Relaxed structures from a DFT study of B on O's site in ZrO2 (P42/nmc)

They can include metastable forms and reference structures, such as a clean host or a free molecule. Learned potentials proposed many of the starting structures, and made any amorphous part.

A periodic cell (BO95Zr48, charge +4, atomic moments summing to 0.6 μB), relaxed in r2SCAN:
144
Lattice="0 -7.2017 10.4544 7.2017 -10.8025 0 7.2017 10.8025 0" pbc="T T T"
O 8.103 -6.207 0.218
O 8.099 -2.745 0.211
O 4.356 0.781 0.19
O 11.855 0.78 0.192
O 8.115 4.386 0.249
O 4.579 -6.405 0.254
O 4.25 -2.609 0.261
O 11.957 -2.614 0.264
O 8.099 0.841 0.27
O 4.39 4.393 0.257
O 8.089 7.906 0.312
Zr 8.103 -8.058 1.288
Zr 4.48 -4.559 1.285
Zr 11.723 -4.569 1.3
Zr 8.104 -4.496 1.338
Zr 8.101 -0.979 1.308
Zr 4.509 2.632 1.311
Zr 11.696 2.638 1.314
Zr 8.101 6.164 1.333
Zr 4.61 -0.922 1.411
Zr 11.594 -0.922 1.405
Zr 8.104 2.628 1.375
Zr 0.898 -1.049 1.469
O 6.281 -8.148 2.34
O 9.928 -8.145 2.341
O 9.901 -4.55 2.341
O 6.305 -4.546 2.337
O 2.758 -0.938 2.316
O 13.443 -0.932 2.32
O 6.282 2.669 2.337
O 9.922 2.672 2.345
O 2.687 -4.507 2.361
O 6.357 -0.928 2.413
O 9.848 -0.93 2.406
O 6.317 6.297 2.368
O 8.105 -9.974 2.806
O 8.104 -6.366 2.848
O 4.485 -6.304 2.832
O 4.543 -2.733 2.848
O 8.101 -2.749 2.847
O 4.524 4.504 2.829
O 11.66 -2.734 2.852
O 0.899 -2.639 2.913
O 4.537 0.849 2.859
O 8.101 0.914 2.924
O 11.667 0.853 2.859
O 8.1 4.451 2.913
Zr 6.302 -9.913 3.878
Zr 2.715 -6.287 3.936
Zr 6.287 -6.335 3.876
Zr 9.919 -6.336 3.88
Zr 6.308 -2.759 3.924
Zr 9.892 -2.756 3.923
Zr 2.746 -2.683 3.909
Zr 13.457 -2.685 3.907
Zr 2.705 0.89 3.881
Zr 6.289 4.519 3.941
Zr 6.316 0.883 3.976
Zr 9.889 0.884 3.969
O 6.306 -8.128 4.945
O 9.908 -8.129 4.944
O 6.388 2.701 4.933
O 9.801 2.699 4.933
O 6.247 -11.687 4.953
O 6.249 -4.557 4.952
O 9.95 -4.553 4.957
O 2.705 -4.466 4.966
O 13.501 -4.463 4.971
O 6.339 -0.958 4.998
O 9.86 -0.955 4.991
O 2.762 -0.885 4.955
O 8.11 -9.918 5.426
O 4.466 -6.326 5.433
O 11.738 -6.319 5.434
O 8.102 -2.803 5.424
O 0.905 -2.64 5.439
O 4.442 -9.905 5.472
O 8.108 -6.33 5.459
O 4.517 -2.695 5.48
O 11.685 -2.692 5.485
O 4.561 0.896 5.478
O 8.089 0.859 5.617
O 8.098 4.574 5.596
Zr 8.103 -1.046 6.443
Zr 8.104 -11.678 6.512
Zr 4.545 -8.113 6.501
Zr 8.107 -8.132 6.475
Zr 11.675 -8.107 6.498
Zr 8.11 -4.567 6.513
Zr 4.532 -4.517 6.482
Zr 11.682 -4.514 6.484
Zr 0.903 -4.363 6.463
Zr 4.527 -0.892 6.538
Zr 11.68 -0.888 6.538
Zr 8.106 2.728 6.467
O 2.822 -7.952 7.507
O 6.344 -4.422 7.544
O 6.19 2.873 7.497
O 6.311 -11.728 7.566
O 9.9 -11.729 7.565
O 6.338 -8.138 7.589
O 9.876 -8.141 7.587
O 2.677 -4.642 7.57
O 13.53 -4.633 7.573
O 9.872 -4.423 7.553
O 6.407 -0.713 7.624
O 9.8 -0.687 7.607
O 4.665 -6.226 8.026
O 11.545 -6.228 8.026
O 8.104 -13.551 8.067
O 4.527 -9.92 8.106
O 8.107 -9.947 8.054
O 8.107 -6.3 8.08
O 4.51 -2.689 8.09
O 11.694 -2.677 8.091
O 8.113 -2.641 8.086
O 4.492 0.881 8.108
O 8.099 1.557 8.394
O 0.904 -6.731 8.466
Zr 2.916 -6.226 9.033
Zr 13.292 -6.226 9.036
Zr 6.333 -9.919 9.098
Zr 9.884 -9.922 9.093
Zr 6.316 -2.831 9.123
Zr 6.309 -13.479 9.156
Zr 2.78 -10.052 9.201
Zr 6.368 -6.382 9.159
Zr 9.845 -6.392 9.157
Zr 9.905 -2.837 9.15
Zr 2.701 -2.675 9.167
Zr 6.232 0.736 9.218
B 8.101 2.798 9.228
O 2.126 -8.007 10.048
O 6.874 2.798 10.046
O 6.493 -15.356 10.165
O 6.155 -11.664 10.179
O 10.046 -11.66 10.184
O 6.285 -8.153 10.243
O 9.921 -8.161 10.24
O 2.497 -4.562 10.161
O 6.237 -4.596 10.188
O 9.972 -4.611 10.194
O 6.218 -1.051 10.21
O 9.985 -1.033 10.194

A periodic cell (BO39Zr20, charge +5), relaxed in r2SCAN:
60
Lattice="3.6008 7.2017 -5.2272 3.6008 7.2017 5.2272 7.2017 -3.6008 -5.2272" pbc="T T T"
O 9.884 3.26 -8.549
O 7.982 4.508 -7.618
Zr 9.868 4.523 -6.552
Zr 6.255 4.617 -6.459
O 9.614 2.652 -5.728
O 13.564 9.987 -5.605
O 6.288 2.769 -5.431
O 9.967 6.308 -5.394
O 6.156 6.462 -5.331
O 7.845 0.719 -5.054
O 8.043 4.614 -5.022
O 11.777 8.068 -5.003
O 8.205 8.163 -5.043
O 7.499 -2.496 -4.925
O 4.454 4.462 -4.931
B 13.514 11.16 -4.606
Zr 4.513 2.564 -3.971
Zr 7.997 2.737 -4.02
Zr 11.764 6.205 -3.96
Zr 8.169 6.384 -3.923
Zr 11.508 9.802 -3.856
Zr 8.006 9.881 -3.86
Zr 4.673 6.215 -3.823
Zr 8.18 -0.841 -3.698
O 9.895 2.838 -3.107
O 6.31 -0.908 -2.808
O 6.198 2.717 -2.801
O 9.792 9.885 -2.764
O 2.757 2.733 -2.726
O 6.386 6.258 -2.744
O 9.93 6.333 -2.695
O 6.34 9.954 -2.656
O 8.012 4.424 -2.465
O 4.516 0.855 -2.417
O 8.151 0.966 -2.393
O 4.599 8.08 -2.371
O 8.062 8.096 -2.42
O 11.748 8.269 -2.441
O 4.36 4.765 -2.327
O 8.07 11.801 -2.344
Zr 9.887 4.393 -1.763
Zr 2.774 0.939 -1.368
Zr 6.182 4.486 -1.407
Zr 9.887 8.268 -1.387
Zr 6.38 0.929 -1.279
Zr 6.309 7.962 -1.263
Zr 2.598 4.335 -1.179
Zr 6.336 11.592 -1.191
O 6.487 2.809 -0.174
O 6.381 6.15 -0.095
O 6.341 9.756 -0.113
O 2.567 2.556 -0.035
O 4.371 4.429 0.218
O 8.346 7.929 0.187
O 4.468 7.992 0.197
O 8.694 4.659 0.261
Zr 4.581 6.211 1.307
Zr 8.031 6.293 1.487
O 6.276 6.332 2.512
O 4.59 8.137 2.764

A periodic cell (BO39Zr20, charge +5), relaxed in r2SCAN:
60
Lattice="3.6008 7.2017 -5.2272 3.6008 7.2017 5.2272 7.2017 -3.6008 -5.2272" pbc="T T T"
O 9.85 2.691 -8.058
O 8.142 4.507 -7.593
Zr 10.006 4.593 -6.559
Zr 6.348 4.464 -6.481
O 5.712 6.508 -5.564
O 6.285 2.648 -5.473
O 9.873 2.804 -5.493
O 10.022 6.404 -5.384
O 6.559 -1.043 -5.343
O 7.991 7.975 -5.137
O 8.127 0.982 -4.978
O 7.92 4.684 -5.039
O 11.955 8.302 -5.001
O 4.514 4.39 -4.873
Zr 4.526 2.574 -3.973
Zr 8.05 2.843 -3.966
Zr 11.774 6.464 -4.027
Zr 8.034 9.753 -4.026
Zr 8.171 -0.707 -3.758
Zr 8.233 6.338 -3.813
Zr 4.494 6.086 -3.676
Zr 11.537 9.987 -3.721
O 9.763 2.889 -2.91
O 6.339 6.425 -2.905
O 6.31 -0.873 -2.768
O 2.645 2.642 -2.793
O 6.312 2.738 -2.817
O 10.025 6.157 -2.767
O 9.688 10.286 -2.83
O 6.469 10.095 -2.723
O 4.615 0.949 -2.499
O 8.231 8.086 -2.455
O 4.553 8.177 -2.515
O 8.129 0.875 -2.37
O 7.957 4.621 -2.423
O 11.584 8.19 -2.407
O 4.454 4.526 -2.25
Zr 6.321 0.915 -1.357
Zr 2.896 0.999 -1.445
Zr 9.681 4.555 -1.396
Zr 6.368 8.005 -1.328
Zr 6.249 4.408 -1.241
Zr 2.599 4.57 -1.222
Zr 9.94 7.963 -1.162
Zr 6.288 11.627 -1.214
O 6.207 6.234 -0.283
O 6.9 13.709 -0.31
O 6.313 9.846 -0.195
O 2.499 2.567 -0.118
O 6.226 2.63 -0.145
O 8.133 7.965 0.146
O 8.154 4.409 0.175
O 4.514 8.154 0.278
O 4.319 4.456 0.377
Zr 8.143 6.218 1.339
Zr 4.463 6.335 1.25
O 6.406 6.41 2.301
O 4.481 5.251 3.225
O 4.498 7.722 3.246
B 4.503 6.49 4.061

A periodic cell (BO39Zr20, charge +5), relaxed in HSE06:
60
Lattice="3.6008 7.2017 -5.2272 3.6008 7.2017 5.2272 7.2017 -3.6008 -5.2272" pbc="T T T"
O 9.738 2.5 -7.963
O 7.976 4.52 -7.671
Zr 9.838 4.604 -6.558
B 8.101 -1.078 -6.393
Zr 6.263 4.636 -6.388
O 6.899 -1.095 -5.576
O 6.317 2.753 -5.482
O 10.001 6.369 -5.523
O 9.892 2.763 -5.435
O 6.045 6.436 -5.358
O 13.704 10.025 -5.355
O 8.066 4.638 -5.071
O 4.474 4.413 -4.965
O 8.039 8.192 -5.042
O 8.092 1.02 -4.859
O 11.885 8.141 -4.84
Zr 4.552 2.549 -3.966
Zr 8.077 2.833 -3.971
Zr 11.741 6.267 -3.972
Zr 11.768 10.042 -4.024
Zr 8.063 6.384 -3.885
Zr 4.431 6.095 -3.756
Zr 8.109 -0.671 -3.677
Zr 8.256 9.818 -3.721
O 6.27 -1.026 -2.915
O 2.841 2.501 -2.924
O 9.796 6.191 -2.935
O 6.29 2.664 -2.828
O 9.959 2.773 -2.805
O 6.29 6.27 -2.781
O 10.103 9.519 -2.843
O 6.347 9.911 -2.844
O 7.996 4.447 -2.482
O 4.449 8.023 -2.506
O 4.639 0.776 -2.408
O 4.476 4.536 -2.354
O 8.062 8.097 -2.357
O 8.218 11.61 -2.393
O 8.148 0.864 -2.235
O 11.724 7.362 -2
Zr 2.911 0.843 -1.399
Zr 9.716 4.402 -1.438
Zr 6.288 4.487 -1.357
Zr 6.194 8.008 -1.337
Zr 9.854 8.146 -1.257
Zr 6.349 0.992 -1.243
Zr 2.716 4.586 -1.209
Zr 6.403 11.625 -1.217
O 2.095 2.505 -0.322
O 6.332 9.794 -0.279
O 6.379 2.77 -0.158
O 6.183 6.2 -0.17
O 8.222 4.622 0.107
O 4.242 4.31 0.238
O 8.297 7.915 0.2
O 4.492 8.053 0.289
Zr 4.43 6.146 1.195
Zr 7.979 6.263 1.419
O 6.182 6.447 2.448
O 4.503 8.493 3.25

A periodic cell (BO39Zr20, charge +4, net moment 1 μB), relaxed in HSE06:
60
Lattice="3.6008 7.2017 -5.2272 3.6008 7.2017 5.2272 7.2017 -3.6008 -5.2272" pbc="T T T"
O 9.851 2.74 -8.122
O 8.118 4.506 -7.584
Zr 6.356 4.429 -6.492
Zr 9.984 4.581 -6.526
O 5.716 6.415 -5.658
O 6.295 2.643 -5.483
O 9.881 2.761 -5.525
O 10.002 6.414 -5.402
O 7.947 7.957 -5.116
O 8.121 0.937 -4.981
O 7.943 4.645 -5.03
O 11.958 8.28 -5.006
O 4.5 4.385 -4.858
Zr 8.051 9.742 -4.051
Zr 4.52 2.594 -3.971
Zr 8.059 2.773 -3.977
Zr 11.77 6.447 -4.031
Zr 8.161 -0.865 -3.841
Zr 8.246 6.309 -3.821
Zr 4.495 6.199 -3.747
Zr 11.561 9.978 -3.739
O 9.756 2.896 -2.95
O 6.351 6.501 -3.006
O 9.713 10.245 -2.851
O 6.309 -0.917 -2.807
O 2.654 2.614 -2.83
O 6.314 2.732 -2.836
O 10.044 6.136 -2.784
O 6.474 10.038 -2.782
O 4.612 0.935 -2.48
O 8.271 8.066 -2.457
O 8.133 0.844 -2.371
O 7.954 4.651 -2.39
O 11.614 8.183 -2.408
O 4.462 4.571 -2.256
O 4.559 8.185 -2.313
Zr 6.348 0.896 -1.395
Zr 2.883 0.976 -1.437
Zr 9.695 4.54 -1.397
Zr 6.419 8.005 -1.375
Zr 6.223 4.396 -1.244
Zr 2.626 4.55 -1.248
Zr 9.959 7.973 -1.173
Zr 6.269 11.585 -1.245
O 6.884 13.621 -0.405
O 6.206 6.246 -0.345
O 2.567 2.627 -0.212
O 6.229 2.602 -0.181
O 10.103 6.183 -0.165
O 6.296 9.82 -0.23
O 8.165 4.399 0.187
O 8.145 7.985 0.153
O 4.389 4.445 0.36
O 4.434 8.155 0.383
Zr 4.475 6.329 1.238
Zr 8.152 6.226 1.322
O 6.404 6.418 2.239
O 4.479 5.183 3.168
O 4.5 7.672 3.228
B 4.498 6.419 4.003

A periodic cell (BO39Zr20, charge +3), relaxed in HSE06:
60
Lattice="3.6008 7.2017 -5.2272 3.6008 7.2017 5.2272 7.2017 -3.6008 -5.2272" pbc="T T T"
O 9.801 2.688 -8.06
O 8.049 4.537 -7.619
Zr 6.245 4.498 -6.509
Zr 9.862 4.585 -6.545
O 5.759 6.467 -5.585
O 6.348 2.687 -5.465
O 9.801 2.775 -5.479
O 10.062 6.399 -5.497
O 7.975 4.683 -5.05
O 8.111 0.878 -4.978
O 7.997 8.027 -5.044
O 11.91 8.302 -5.027
O 4.53 4.416 -4.915
Zr 11.779 6.438 -4.053
Zr 8.122 -1.039 -3.974
Zr 4.547 2.643 -3.958
Zr 8.102 2.733 -3.959
Zr 8.04 9.862 -3.949
Zr 8.162 6.331 -3.837
Zr 11.579 9.955 -3.787
Zr 4.461 6.173 -3.662
O 6.356 -0.999 -2.902
O 2.71 2.538 -2.909
O 6.307 2.732 -2.852
O 9.876 2.853 -2.882
O 9.964 6.142 -2.887
O 6.316 6.334 -2.874
O 6.298 9.855 -2.882
O 9.825 9.954 -2.799
O 4.696 0.855 -2.473
O 8.171 0.973 -2.399
O 7.967 4.54 -2.442
O 8.156 8.051 -2.388
O 11.655 8.059 -2.412
O 8.091 11.774 -2.365
O 4.427 4.494 -2.286
O 4.488 8.032 -2.306
Zr 2.995 1.005 -1.438
Zr 6.446 0.957 -1.37
Zr 9.652 4.595 -1.409
Zr 6.218 4.452 -1.28
Zr 6.332 8.052 -1.302
Zr 9.916 8.097 -1.258
Zr 6.347 11.703 -1.324
Zr 2.594 4.56 -1.217
B 0.926 0.074 -0.492
O 6.882 13.661 -0.355
O 2.65 2.67 -0.265
O 6.304 6.239 -0.255
O 6.255 9.907 -0.307
O 6.227 2.668 -0.204
O 9.937 6.275 -0.247
O 8.171 4.406 0.18
O 8.094 8.075 0.191
O 4.412 4.499 0.286
O 4.535 8.109 0.44
Zr 4.515 6.275 1.333
Zr 8.135 6.272 1.289
O 6.348 6.417 2.344
O 4.523 7.96 3.458

A periodic cell (BO39Zr20, charge +2, net moment 1 μB), relaxed in HSE06:
60
Lattice="3.6008 7.2017 -5.2272 3.6008 7.2017 5.2272 7.2017 -3.6008 -5.2272" pbc="T T T"
O 9.799 2.707 -8.03
O 8.077 4.606 -7.604
Zr 6.268 4.448 -6.561
Zr 9.891 4.551 -6.567
O 6.33 2.646 -5.546
O 9.8 2.765 -5.454
O 9.954 6.306 -5.481
O 5.713 6.581 -5.522
O 13.47 9.836 -5.432
O 8.046 8.017 -5.061
O 8.114 0.859 -4.967
O 4.544 4.429 -4.987
O 7.893 4.635 -5.021
O 11.673 8.12 -4.993
Zr 8.178 -1.053 -4.002
Zr 4.562 2.629 -4.015
Zr 11.722 6.358 -3.992
Zr 8.095 9.861 -3.993
Zr 8.123 2.733 -3.934
Zr 11.672 9.91 -3.923
Zr 4.428 6.147 -3.757
Zr 8.18 6.292 -3.843
O 2.73 2.487 -2.978
O 6.421 -0.968 -2.874
O 6.306 2.775 -2.938
O 9.97 2.895 -2.873
O 9.959 6.147 -2.852
O 6.305 6.26 -2.907
O 6.324 9.814 -2.931
O 9.893 9.99 -2.894
O 4.751 0.86 -2.515
O 8.195 1.049 -2.376
O 4.399 4.485 -2.353
O 8.022 4.499 -2.404
O 8.174 8.044 -2.419
O 11.691 8.023 -2.392
O 8.094 11.746 -2.4
O 4.505 8.005 -2.328
Zr 3.04 1.03 -1.476
Zr 6.458 0.888 -1.344
Zr 9.686 4.428 -1.279
Zr 6.218 4.48 -1.345
Zr 9.937 8.008 -1.278
Zr 6.351 8.06 -1.344
Zr 6.353 11.71 -1.309
Zr 2.609 4.583 -1.233
O 6.239 2.669 -0.301
O 2.79 2.753 -0.316
O 6.265 6.274 -0.301
O 6.265 9.898 -0.342
B 1.206 0.522 -0.217
O 9.905 6.237 -0.208
O 4.487 4.511 0.237
O 8.076 4.473 0.223
O 8.098 8.056 0.161
O 4.499 8.091 0.422
Zr 4.558 6.242 1.28
Zr 8.188 6.286 1.312
O 6.326 6.472 2.345
O 4.529 8.185 3.68

A periodic cell (BO39Zr20, charge +1), relaxed in HSE06:
60
Lattice="3.6008 7.2017 -5.2272 3.6008 7.2017 5.2272 7.2017 -3.6008 -5.2272" pbc="T T T"
O 9.788 2.725 -8.046
O 8.073 4.624 -7.566
Zr 9.902 4.569 -6.587
Zr 6.26 4.539 -6.518
O 5.706 6.486 -5.576
O 6.309 2.682 -5.538
O 9.786 2.793 -5.462
O 9.921 6.301 -5.485
O 13.389 9.788 -5.451
O 8.101 0.882 -4.969
O 4.477 4.41 -4.969
O 7.879 4.639 -4.983
O 8.037 8.045 -5.005
O 11.632 8.091 -4.971
Zr 8.239 -1.131 -4.1
Zr 4.556 2.626 -3.988
Zr 11.713 6.344 -3.976
Zr 8.115 9.892 -3.97
Zr 8.122 2.736 -3.925
Zr 11.652 9.898 -3.936
Zr 4.41 6.163 -3.795
Zr 8.187 6.299 -3.828
O 2.719 2.491 -2.979
O 6.449 -0.972 -2.881
O 6.293 2.783 -2.929
O 9.976 2.897 -2.886
O 9.966 6.143 -2.857
O 6.298 6.247 -2.929
O 6.329 9.825 -2.927
O 9.893 9.96 -2.889
O 4.743 0.846 -2.471
O 8.185 1.104 -2.35
O 8.026 4.5 -2.372
O 4.517 7.992 -2.359
O 8.168 8.029 -2.382
O 11.693 8.034 -2.382
O 8.09 11.734 -2.388
O 4.394 4.496 -2.334
Zr 2.993 1.074 -1.406
Zr 6.451 0.886 -1.349
Zr 6.219 4.496 -1.346
Zr 9.941 8.049 -1.257
Zr 6.346 8.056 -1.349
Zr 6.337 11.675 -1.317
Zr 9.715 4.4 -1.247
Zr 2.604 4.633 -1.242
O 6.248 2.679 -0.299
O 2.809 2.832 -0.318
O 6.272 6.29 -0.316
O 6.234 9.877 -0.346
B 1.239 0.524 -0.209
O 9.915 6.246 -0.225
O 8.111 8.063 0.191
O 4.516 4.537 0.259
O 8.083 4.484 0.263
O 4.49 8.089 0.406
Zr 4.573 6.256 1.3
Zr 8.222 6.295 1.343
O 6.328 6.449 2.337
O 4.524 8.152 3.642

A periodic cell (BO39Zr20, net moment 1 μB), relaxed in HSE06:
60
Lattice="3.6008 7.2017 -5.2272 3.6008 7.2017 5.2272 7.2017 -3.6008 -5.2272" pbc="T T T"
O 9.806 2.703 -8.073
O 8.066 4.548 -7.619
Zr 6.291 4.471 -6.555
Zr 9.849 4.491 -6.539
O 6.631 6.192 -5.592
O 9.995 2.646 -5.516
O 6.272 2.692 -5.528
O 9.924 6.289 -5.527
O 13.309 9.855 -5.506
O 8.124 0.89 -4.979
O 8.234 4.402 -4.986
O 4.509 4.553 -5.005
O 8.168 8.098 -4.981
O 11.627 8.1 -4.964
Zr 8.084 6.222 -3.951
Zr 11.68 6.361 -3.967
Zr 11.668 9.943 -3.979
Zr 8.13 -0.973 -3.934
Zr 4.474 2.723 -3.943
Zr 8.145 2.672 -3.898
Zr 8.088 9.87 -3.948
Zr 4.416 6.333 -3.83
O 6.299 2.719 -2.954
O 6.342 -0.923 -2.879
O 2.65 2.514 -2.906
O 9.974 2.862 -2.889
O 9.936 6.1 -2.897
O 6.266 6.268 -2.925
O 6.337 9.866 -2.871
O 9.887 9.886 -2.911
O 4.663 0.892 -2.425
O 8.178 0.995 -2.351
O 4.405 4.403 -2.38
O 7.971 4.503 -2.415
O 8.12 8.011 -2.379
O 11.669 8.021 -2.371
O 8.121 11.749 -2.404
O 4.492 8.071 -2.331
Zr 6.201 4.491 -1.368
Zr 2.964 0.87 -1.278
Zr 6.405 0.895 -1.327
Zr 2.628 4.476 -1.298
Zr 9.658 4.532 -1.26
Zr 6.329 8.107 -1.316
Zr 9.891 8.113 -1.319
Zr 6.36 11.732 -1.309
O 2.799 2.728 -0.274
O 6.346 2.705 -0.328
O 6.222 6.298 -0.34
O 9.784 6.386 -0.265
O 6.278 9.949 -0.294
B 0.922 0.814 -0.06
O 4.566 4.45 0.234
O 8.053 4.556 0.244
O 8.003 8.138 0.23
O 4.51 8.106 0.414
Zr 4.527 6.219 1.214
Zr 8.139 6.37 1.318
O 6.27 6.497 2.294
O 4.508 8.102 3.753

A periodic cell (BO39Zr20, charge -1), relaxed in HSE06:
60
Lattice="3.6008 7.2017 -5.2272 3.6008 7.2017 5.2272 7.2017 -3.6008 -5.2272" pbc="T T T"
O 9.814 2.748 -8.113
O 8.048 4.578 -7.62
Zr 6.267 4.436 -6.566
Zr 9.845 4.452 -6.561
O 6.74 6.127 -5.604
O 10.034 2.607 -5.539
O 6.288 2.667 -5.531
O 9.889 6.236 -5.535
O 13.112 9.781 -5.536
O 4.518 4.55 -5.06
O 8.14 0.858 -4.964
O 8.283 4.333 -4.969
O 8.171 8.064 -4.965
O 11.498 8.045 -4.892
Zr 8.126 -1.033 -3.987
Zr 4.483 2.748 -3.959
Zr 8.1 6.168 -3.972
Zr 8.09 9.844 -3.951
Zr 11.666 9.924 -3.977
Zr 8.142 2.635 -3.873
Zr 11.669 6.344 -3.899
Zr 4.456 6.417 -3.914
O 6.288 2.701 -2.968
O 6.364 -0.939 -2.89
O 2.699 2.595 -2.91
O 10.033 2.893 -2.867
O 9.893 6.187 -2.873
O 6.309 6.291 -2.939
O 6.31 9.879 -2.888
O 9.891 9.895 -2.906
O 4.647 0.838 -2.401
O 4.439 4.434 -2.405
O 7.991 4.461 -2.42
O 8.12 11.714 -2.449
O 8.172 1.018 -2.321
O 4.505 8.082 -2.311
O 8.117 8.091 -2.347
O 11.693 8.053 -2.345
Zr 6.225 4.489 -1.372
Zr 6.386 0.855 -1.3
Zr 2.677 4.421 -1.314
Zr 6.33 8.122 -1.315
Zr 9.903 8.069 -1.322
Zr 6.38 11.719 -1.342
Zr 2.913 0.819 -1.248
Zr 9.699 4.477 -1.22
O 6.323 2.69 -0.346
O 6.218 6.304 -0.343
O 6.261 9.968 -0.301
B 0.908 0.728 -0.16
O 2.88 2.701 -0.247
O 9.72 6.373 -0.215
O 4.596 4.436 0.209
O 8.031 4.557 0.246
O 7.974 8.149 0.26
O 4.511 8.114 0.438
Zr 4.531 6.205 1.172
Zr 8.144 6.376 1.34
O 6.199 6.549 2.325
O 4.503 8.71 3.841

A periodic cell (BO39Zr20, charge -2, net moment 1 μB), relaxed in HSE06:
60
Lattice="3.6008 7.2017 -5.2272 3.6008 7.2017 5.2272 7.2017 -3.6008 -5.2272" pbc="T T T"
O 9.897 2.675 -8.103
O 8.108 4.457 -7.547
Zr 6.299 4.478 -6.565
Zr 9.899 4.46 -6.53
O 6.303 2.702 -5.498
O 9.969 2.652 -5.513
O 6.533 6.208 -5.544
O 9.929 6.266 -5.518
O 13.346 9.925 -5.533
O 8.119 0.869 -4.951
O 4.481 4.533 -4.952
O 8.221 4.422 -4.924
O 8.226 8.068 -4.909
O 11.653 8.105 -4.912
Zr 11.701 6.287 -3.962
Zr 8.076 -0.956 -3.866
Zr 8.11 2.648 -3.884
Zr 4.494 2.753 -3.886
Zr 8.102 6.242 -3.939
Zr 4.527 6.352 -3.861
Zr 8.088 9.871 -3.938
Zr 11.72 9.933 -3.94
O 6.27 -0.911 -2.874
O 2.686 2.731 -2.904
O 6.301 2.7 -2.911
O 9.921 2.671 -2.907
O 6.333 6.309 -2.874
O 9.911 6.306 -2.901
O 6.308 9.925 -2.876
O 9.904 9.902 -2.903
O 4.53 0.903 -2.35
O 8.087 0.949 -2.296
O 4.52 4.453 -2.294
O 8.076 4.494 -2.348
O 4.503 8.101 -2.303
O 8.1 8.143 -2.322
O 11.701 8.1 -2.31
O 8.104 11.703 -2.312
Zr 2.61 0.839 -1.338
Zr 6.27 0.893 -1.279
Zr 2.705 4.452 -1.304
Zr 6.34 4.511 -1.277
Zr 9.993 4.563 -1.342
Zr 6.309 8.142 -1.303
Zr 9.907 8.127 -1.335
Zr 6.298 11.754 -1.303
O 2.857 2.678 -0.303
O 6.302 2.7 -0.301
O 6.273 6.338 -0.29
O 9.674 6.394 -0.317
O 6.237 9.949 -0.286
B 0.898 0.897 0.124
O 4.499 8.104 0.213
O 4.551 4.496 0.315
O 7.973 4.535 0.323
O 7.987 8.182 0.302
Zr 4.509 6.317 1.263
Zr 8.102 6.36 1.287
O 6.295 6.293 2.327
O 4.503 8.102 2.686

A periodic cell (BO39Zr20, charge -3), relaxed in HSE06:
60
Lattice="3.6008 7.2017 -5.2272 3.6008 7.2017 5.2272 7.2017 -3.6008 -5.2272" pbc="T T T"
O 9.899 2.68 -8.117
O 8.108 4.457 -7.533
Zr 6.293 4.484 -6.557
Zr 9.902 4.456 -6.54
O 6.302 2.702 -5.505
O 9.985 2.653 -5.52
O 6.551 6.208 -5.521
O 9.912 6.247 -5.521
O 13.239 9.872 -5.544
O 8.118 0.873 -4.962
O 4.48 4.53 -4.962
O 8.228 4.41 -4.912
O 8.244 8.064 -4.884
O 11.591 8.08 -4.895
Zr 11.683 6.272 -3.961
Zr 8.089 -0.981 -3.929
Zr 8.114 2.643 -3.873
Zr 4.491 2.758 -3.875
Zr 8.1 6.228 -3.921
Zr 4.516 6.378 -3.923
Zr 8.096 9.886 -3.944
Zr 11.709 9.919 -3.946
O 6.279 -0.903 -2.873
O 6.301 2.7 -2.924
O 9.937 2.653 -2.911
O 2.669 2.752 -2.909
O 6.327 6.301 -2.871
O 9.915 6.328 -2.886
O 6.306 9.921 -2.887
O 9.903 9.902 -2.904
O 4.52 0.909 -2.346
O 8.08 0.975 -2.285
O 4.526 4.427 -2.285
O 8.085 4.488 -2.342
O 4.503 8.101 -2.34
O 8.099 8.143 -2.307
O 11.704 8.119 -2.307
O 8.102 11.683 -2.308
Zr 2.571 0.87 -1.28
Zr 6.257 0.879 -1.28
Zr 2.718 4.468 -1.319
Zr 6.349 4.524 -1.277
Zr 10.037 4.529 -1.288
Zr 6.305 8.148 -1.315
Zr 9.913 8.12 -1.326
Zr 6.287 11.735 -1.319
O 2.957 2.732 -0.311
O 6.302 2.7 -0.315
O 6.289 6.359 -0.293
O 9.658 6.391 -0.294
O 6.223 9.949 -0.29
B 0.9 0.896 0.09
O 4.499 8.103 0.185
O 4.611 4.521 0.332
O 7.953 4.541 0.347
O 7.982 8.192 0.313
Zr 4.525 6.332 1.265
Zr 8.107 6.376 1.308
O 6.29 6.27 2.342
O 4.506 8.102 2.653

A periodic cell (BO39Zr20, charge +5), relaxed in DD-RSH-CAM:
60
Lattice="3.6008 7.2017 -5.2272 3.6008 7.2017 5.2272 7.2017 -3.6008 -5.2272" pbc="T T T"
O 9.73 2.49 -7.976
O 7.98 4.526 -7.658
Zr 9.838 4.611 -6.559
B 8.103 -1.071 -6.392
Zr 6.261 4.63 -6.388
O 6.905 -1.09 -5.589
O 6.319 2.749 -5.493
O 10 6.371 -5.535
O 9.897 2.771 -5.447
O 6.043 6.433 -5.374
O 13.7 10.02 -5.368
O 8.059 4.642 -5.057
O 8.039 8.195 -5.032
O 4.471 4.407 -4.948
O 8.106 1.03 -4.845
O 11.885 8.14 -4.829
Zr 4.552 2.542 -3.967
Zr 8.08 2.845 -3.968
Zr 11.741 6.265 -3.97
Zr 11.762 10.033 -4.027
Zr 8.065 6.387 -3.884
Zr 8.11 -0.664 -3.688
Zr 4.427 6.082 -3.749
Zr 8.252 9.82 -3.717
O 6.27 -1.024 -2.925
O 2.841 2.487 -2.94
O 9.795 6.194 -2.946
O 6.347 9.905 -2.856
O 6.291 2.663 -2.841
O 9.962 2.789 -2.821
O 6.294 6.268 -2.793
O 10.1 9.527 -2.846
O 7.994 4.446 -2.466
O 4.446 8.016 -2.485
O 4.644 0.772 -2.399
O 8.211 11.604 -2.374
O 4.472 4.543 -2.335
O 8.057 8.098 -2.346
O 8.151 0.853 -2.228
O 11.726 7.363 -1.997
Zr 2.915 0.843 -1.401
Zr 9.714 4.399 -1.439
Zr 6.286 4.487 -1.361
Zr 6.185 8.003 -1.339
Zr 9.851 8.144 -1.261
Zr 6.352 0.992 -1.246
Zr 2.712 4.594 -1.203
Zr 6.403 11.617 -1.209
O 2.092 2.506 -0.336
O 6.337 9.79 -0.291
O 6.382 2.771 -0.172
O 6.182 6.196 -0.183
O 8.226 4.618 0.119
O 8.312 7.913 0.213
O 4.234 4.314 0.254
O 4.497 8.052 0.303
Zr 4.432 6.155 1.192
Zr 7.982 6.261 1.424
O 6.182 6.45 2.441
O 4.503 8.505 3.253
